Relaxed structures: BaLaTe2

In BaLaTe2, one Te atom in 16 (next to 4 Ba and 2 La) was replaced by S or Se. All runs used one cell of 32 atoms, in which the atoms and the lattice relaxed.

BaLaTe2 (P4/mmm), relaxed in PBEsol:
{"group": "P4/mmm", "cell": {"a": 4.687, "c": 6.617}, "sites": [["Ba", "1a", 0, 0, 0], ["La", "1d", 0.5, 0.5, 0.5], ["Te", "1b", 0, 0, 0.5], ["Te", "1c", 0.5, 0.5, 0]]}

BaLaTe2 (P4/mmm), relaxed in r2SCAN+SOC:
{"group": "P4/mmm", "cell": {"a": 4.769, "c": 6.738}, "sites": [["Ba", "1a", 0, 0, 0], ["La", "1d", 0.5, 0.5, 0.5], ["Te", "1b", 0, 0, 0.5], ["Te", "1c", 0.5, 0.5, 0]]}

BaLaTe2 (P4/mmm), relaxed in HSE12:
{"group": "P4/mmm", "cell": {"a": 4.744, "c": 6.697}, "sites": [["Ba", "1a", 0, 0, 0], ["La", "1d", 0.5, 0.5, 0.5], ["Te", "1b", 0, 0, 0.5], ["Te", "1c", 0.5, 0.5, 0]]}

BaLaTe2 (P4/mmm), relaxed in HSE06:
{"group": "P4/mmm", "cell": {"a": 4.745, "c": 6.698}, "sites": [["Ba", "1a", 0, 0, 0], ["La", "1d", 0.5, 0.5, 0.5], ["Te", "1b", 0, 0, 0.5], ["Te", "1c", 0.5, 0.5, 0]]}

S substituting for Te (next to 4 Ba and 2 La) in BaLaTe2 (P4/mmm), 1 in 16, relaxed in r2SCAN:
{"group": "I4/mmm", "cell": {"a": 13.412, "c": 13.422}, "sites": [["Ba", "8i", 0, 0.2384, 0], ["Ba", "8j", 0, 0.2498, 0.5], ["La", "4d", 0, 0.5, 0.25], ["La", "4e", 0, 0, 0.2394], ["La", "8f", 0.25, 0.25, 0.25], ["S", "2a", 0, 0, 0], ["Te", "2b", 0, 0, 0.5], ["Te", "4c", 0, 0.5, 0], ["Te", "8h", 0.2499, 0.2499, 0], ["Te", "16n", 0, 0.2497, 0.2494]]}

S substituting for Te (next to 4 Ba and 2 La) in BaLaTe2 (P4/mmm), 1 in 16, relaxed in PBEsol:
{"group": "I4/mmm", "cell": {"a": 13.184, "c": 13.179}, "sites": [["Ba", "8i", 0, 0.2384, 0], ["Ba", "8j", 0, 0.2498, 0.5], ["La", "4d", 0, 0.5, 0.25], ["La", "4e", 0, 0, 0.239], ["La", "8f", 0.25, 0.25, 0.25], ["S", "2a", 0, 0, 0], ["Te", "2b", 0, 0, 0.5], ["Te", "4c", 0, 0.5, 0], ["Te", "8h", 0.25, 0.25, 0.5], ["Te", "16n", 0, 0.2499, 0.2495]]}

S substituting for Te (next to 4 Ba and 2 La) in BaLaTe2 (P4/mmm), 1 in 16, relaxed in r2SCAN+SOC:
{"group": "I4/mmm", "cell": {"a": 13.41, "c": 13.419}, "sites": [["Ba", "8i", 0, 0.2384, 0], ["Ba", "8j", 0, 0.2498, 0.5], ["La", "4d", 0, 0.5, 0.25], ["La", "4e", 0, 0, 0.2394], ["La", "8f", 0.25, 0.25, 0.25], ["S", "2a", 0, 0, 0], ["Te", "2b", 0, 0, 0.5], ["Te", "4c", 0, 0.5, 0], ["Te", "8h", 0.2499, 0.2499, 0], ["Te", "16n", 0, 0.2497, 0.2494]]}

S substituting for Te (next to 4 Ba and 2 La) in BaLaTe2 (P4/mmm), 1 in 16, relaxed in HSE12:
{"group": "I4/mmm", "cell": {"a": 13.34, "c": 13.338}, "sites": [["Ba", "8i", 0, 0.2385, 0], ["Ba", "8j", 0, 0.2497, 0.5], ["La", "4d", 0, 0.5, 0.25], ["La", "4e", 0, 0, 0.2392], ["La", "8f", 0.25, 0.25, 0.25], ["S", "2a", 0, 0, 0], ["Te", "2b", 0, 0, 0.5], ["Te", "4c", 0, 0.5, 0], ["Te", "8h", 0.2499, 0.2499, 0], ["Te", "16n", 0, 0.2499, 0.2495]]}

S substituting for Te (next to 4 Ba and 2 La) in BaLaTe2 (P4/mmm), 1 in 16, relaxed in HSE06:
{"group": "I4/mmm", "cell": {"a": 13.343, "c": 13.34}, "sites": [["Ba", "8i", 0, 0.2385, 0], ["Ba", "8j", 0, 0.2497, 0.5], ["La", "4d", 0, 0.5, 0.25], ["La", "4e", 0, 0, 0.2393], ["La", "8f", 0.25, 0.25, 0.25], ["S", "2a", 0, 0, 0], ["Te", "2b", 0, 0, 0.5], ["Te", "4c", 0, 0.5, 0], ["Te", "8h", 0.2499, 0.2499, 0], ["Te", "16n", 0, 0.2499, 0.2495]]}

Se substituting for Te (next to 4 Ba and 2 La) in BaLaTe2 (P4/mmm), 1 in 16, relaxed in r2SCAN:
{"group": "I4/mmm", "cell": {"a": 13.439, "c": 13.441}, "sites": [["Ba", "8i", 0, 0.2429, 0], ["Ba", "8j", 0, 0.2499, 0.5], ["La", "4d", 0, 0.5, 0.25], ["La", "4e", 0, 0, 0.2438], ["La", "8f", 0.25, 0.25, 0.25], ["Se", "2a", 0, 0, 0], ["Te", "2b", 0, 0, 0.5], ["Te", "4c", 0, 0.5, 0], ["Te", "8h", 0.2499, 0.2499, 0], ["Te", "16n", 0, 0.2498, 0.2497]]}

Se substituting for Te (next to 4 Ba and 2 La) in BaLaTe2 (P4/mmm), 1 in 16, relaxed in PBEsol:
{"group": "I4/mmm", "cell": {"a": 13.21, "c": 13.2}, "sites": [["Ba", "8i", 0, 0.2429, 0], ["Ba", "8j", 0, 0.2499, 0.5], ["La", "4d", 0, 0.5, 0.25], ["La", "4e", 0, 0, 0.2436], ["La", "8f", 0.25, 0.25, 0.25], ["Se", "2a", 0, 0, 0], ["Te", "2b", 0, 0, 0.5], ["Te", "4c", 0, 0.5, 0], ["Te", "8h", 0.25, 0.25, 0.5], ["Te", "16n", 0, 0.2499, 0.2497]]}

Se substituting for Te (next to 4 Ba and 2 La) in BaLaTe2 (P4/mmm), 1 in 16, relaxed in r2SCAN+SOC:
{"group": "I4/mmm", "cell": {"a": 13.436, "c": 13.439}, "sites": [["Ba", "8i", 0, 0.2429, 0], ["Ba", "8j", 0, 0.2499, 0.5], ["La", "4d", 0, 0.5, 0.25], ["La", "4e", 0, 0, 0.2438], ["La", "8f", 0.25, 0.25, 0.25], ["Se", "2a", 0, 0, 0], ["Te", "2b", 0, 0, 0.5], ["Te", "4c", 0, 0.5, 0], ["Te", "8h", 0.2499, 0.2499, 0], ["Te", "16n", 0, 0.2498, 0.2497]]}

Se substituting for Te (next to 4 Ba and 2 La) in BaLaTe2 (P4/mmm), 1 in 16, relaxed in HSE12:
{"group": "I4/mmm", "cell": {"a": 13.366, "c": 13.357}, "sites": [["Ba", "8i", 0, 0.243, 0], ["Ba", "8j", 0, 0.2499, 0.5], ["La", "4d", 0, 0.5, 0.25], ["La", "4e", 0, 0, 0.2438], ["La", "8f", 0.25, 0.25, 0.25], ["Se", "2a", 0, 0, 0], ["Te", "2b", 0, 0, 0.5], ["Te", "4c", 0, 0.5, 0], ["Te", "8h", 0.25, 0.25, 0], ["Te", "16n", 0, 0.2499, 0.2497]]}

Se substituting for Te (next to 4 Ba and 2 La) in BaLaTe2 (P4/mmm), 1 in 16, relaxed in HSE06:
{"group": "I4/mmm", "cell": {"a": 13.369, "c": 13.36}, "sites": [["Ba", "8i", 0, 0.243, 0], ["Ba", "8j", 0, 0.2499, 0.5], ["La", "4d", 0, 0.5, 0.25], ["La", "4e", 0, 0, 0.2438], ["La", "8f", 0.25, 0.25, 0.25], ["Se", "2a", 0, 0, 0], ["Te", "2b", 0, 0, 0.5], ["Te", "4c", 0, 0.5, 0], ["Te", "8h", 0.25, 0.25, 0], ["Te", "16n", 0, 0.2499, 0.2497]]}
